Relaxed structures: Sr2HfTiO6

In Sr2HfTiO6, every Ti atom was replaced by Zr, Nb, Sn or Pb. Each began in the structure of Sr2HfTiO6, and the atoms and the lattice relaxed within its symmetry.

Sr2HfPbO6 (Amm2), held on the lattice of Sr2HfTiO6, relaxed in PBEsol (VASP):
{"group": "Amm2", "cell": {"a": 7.92, "b": 5.695, "c": 5.738}, "sites": [["Hf", "2a", 0, 0, 0.5066], ["O", "4c", 0.245, 0, 0.4846], ["O", "4d", 0, 0.2473, 0.2485], ["O", "4e", 0.5, 0.2314, 0.2277], ["Pb", "2b", 0.5, 0, 0.5009], ["Sr", "4c", 0.2465, 0, 0.0153]]}
